Relaxed structures: NaRhO2

In NaRhO2, every Na atom was replaced by Li or K. Each began in the structure of NaRhO2, and the atoms and the lattice relaxed within its symmetry.

LiRhO2 (R3m), unstable to distortion according to a learned potential, relaxed in r2SCAN (VASP):
{"group": "R3m", "cell": {"a": 3.022, "c": 14.968}, "sites": [["Li", "3a", 0, 0, 0.0025], ["O", "3a", 0, 0, 0.2322], ["O", "3a", 0, 0, 0.4187], ["Rh", "3a", 0, 0, 0.8268]]}

LiRhO2 (R3m), unstable to distortion according to a learned potential, relaxed in PBEsol (Quantum ESPRESSO):
{"group": "R3m", "cell": {"a": 3.029, "c": 14.795}, "sites": [["Li", "3a", 0, 0, 0.9968], ["O", "3a", 0, 0, 0.5801], ["O", "3a", 0, 0, 0.7693], ["Rh", "3a", 0, 0, 0.1735]]}

KRhO2 (R3m), relaxed in PBEsol (Quantum ESPRESSO):
{"group": "R3m", "cell": {"a": 3.17, "c": 17.258}, "sites": [["K", "3a", 0, 0, 0.9992], ["O", "3a", 0, 0, 0.2165], ["O", "3a", 0, 0, 0.438], ["Rh", "3a", 0, 0, 0.8266]]}

KRhO2 (R3m), relaxed in revTPSS (VASP):
{"group": "R3m", "cell": {"a": 3.187, "c": 17.523}, "sites": [["K", "3a", 0, 0, 0.0012], ["O", "3a", 0, 0, 0.5624], ["O", "3a", 0, 0, 0.7829], ["Rh", "3a", 0, 0, 0.1733]]}
